Tetragonal Ga2AlN2Sb from first principles

Ga2AlN2Sb was derived from Ga2AlAs2Sb (I-4m2; itself made from GaAs by substitution) by replacing As by N.

VASP relaxed the cell in PBE, with PBE PAW potentials (N, Al, Ga_d, Sb), a 520 eV cutoff, Gaussian smearing of 0.1 eV. A copy was also relaxed with the machine-learned potential PET-MAD-S 1.6.

Computing times, on virtual CPUs of a shared server
Method | k-points | One run
PBE (VASP) | 10×10×10 | 2.8 min on 2 CPUs
PET-MAD-S 1.6 | n/a | under 1 s on 1 CPU
One run is the wall time to compute the 6-atom cell from scratch, at fixed geometry with those k-points, plus any analysis of its bands, orbitals and charges, which differs between methods.

An atom moved by 0.9 Å as the cell relaxed, so its bonds may not be those that it was built with. The cell's proportions changed by 48% as it relaxed. A machine-learned potential finds that this structure, once disturbed, distorts and gains at least 53 meV per atom. The density of states is a broadened average over interpolated bands, and can be 20% or more from the value at the Fermi level itself.

The crystal is tetragonal (I-4m2). Its primitive cell in POSCAR format:
Ga2AlN2Sb
1.0
0 -3.1587 0
-3.1587 0 0
1.5794 -1.5794 -9.865
Al Ga N Sb
1 2 2 1
Direct
0.5 0.5 0
0.8847 0.1153 0.2307
0.1153 0.8847 0.7693
0.0538 0.4462 0.8924
0.4462 0.0538 0.1076
0.75 0.75 0.5

Property | Method and value
Formation energy (eV/atom) | PBE gives −0.356, PET-MAD-S 1.6 gives −0.443
Volume per atom (Å³) | PBE gives 16.40, PET-MAD-S 1.6 gives 15.88
Density of states at E_F (states/eV per atom) | PBE gives 0.33

It has no band gap in PBE.

At 0 K, PET-MAD-S 1.6 finds it unstable, with imaginary vibration at the zone centre (down to 44i cm⁻¹).